Relaxed structures: ScB2

In ScB2, one Sc atom in 8 was replaced by Mg, Mn or W. All runs used one cell of 24 atoms, in which the atoms and the lattice relaxed.

Mg substituting for Sc in ScB2 (P6/mmm), 1 in 8, relaxed in r2SCAN:
{"group": "P6/mmm", "cell": {"a": 6.268, "c": 7.052}, "sites": [["B", "4h", "1/3", "2/3", 0.2477], ["B", "12o", 0.1667, 0.3335, 0.2526], ["Mg", "1a", 0, 0, 0], ["Sc", "1b", 0, 0, 0.5], ["Sc", "3f", 0, 0.5, 0], ["Sc", "3g", 0, 0.5, 0.5]]}

Mg substituting for Sc in ScB2 (P6/mmm), 1 in 8, relaxed in PBEsol:
{"group": "P6/mmm", "cell": {"a": 6.236, "c": 6.977}, "sites": [["B", "4h", "1/3", "2/3", 0.2478], ["B", "12o", 0.1669, 0.3338, 0.2532], ["Mg", "1a", 0, 0, 0], ["Sc", "1b", 0, 0, 0.5], ["Sc", "3f", 0, 0.5, 0], ["Sc", "3g", 0, 0.5, 0.5]]}

Mn substituting for Sc in ScB2 (P6/mmm), 1 in 8, spin-polarized, relaxed in r2SCAN:
{"group": "P6/mmm", "cell": {"a": 6.236, "c": 6.981}, "sites": [["B", "4h", "1/3", "2/3", 0.245], ["B", "12o", 0.1652, 0.3304, 0.2483], ["Mn", "1a", 0, 0, 0], ["Sc", "1b", 0, 0, 0.5], ["Sc", "3f", 0, 0.5, 0], ["Sc", "3g", 0, 0.5, 0.5]]}

Mn substituting for Sc in ScB2 (P6/mmm), 1 in 8, spin-polarized, relaxed in PBEsol:
{"group": "P6/mmm", "cell": {"a": 6.178, "c": 6.841}, "sites": [["B", "4h", "1/3", "2/3", 0.2424], ["B", "12o", 0.1638, 0.3276, 0.2445], ["Mn", "1a", 0, 0, 0], ["Sc", "1b", 0, 0, 0.5], ["Sc", "3f", 0, 0.5, 0], ["Sc", "3g", 0, 0.5, 0.5]]}

W substituting for Sc in ScB2 (P6/mmm), 1 in 8, relaxed in r2SCAN:
{"group": "P6/mmm", "cell": {"a": 6.232, "c": 6.944}, "sites": [["B", "4h", "1/3", "2/3", 0.2454], ["B", "12o", 0.1646, 0.3291, 0.2456], ["Sc", "1b", 0, 0, 0.5], ["Sc", "3f", 0, 0.5, 0], ["Sc", "3g", 0, 0.5, 0.5], ["W", "1a", 0, 0, 0]]}

W substituting for Sc in ScB2 (P6/mmm), 1 in 8, relaxed in PBEsol:
{"group": "P6/mmm", "cell": {"a": 6.205, "c": 6.86}, "sites": [["B", "4h", "1/3", "2/3", 0.2455], ["B", "12o", 0.1648, 0.3296, 0.2453], ["Sc", "1b", 0, 0, 0.5], ["Sc", "3f", 0, 0.5, 0], ["Sc", "3g", 0, 0.5, 0.5], ["W", "1a", 0, 0, 0]]}
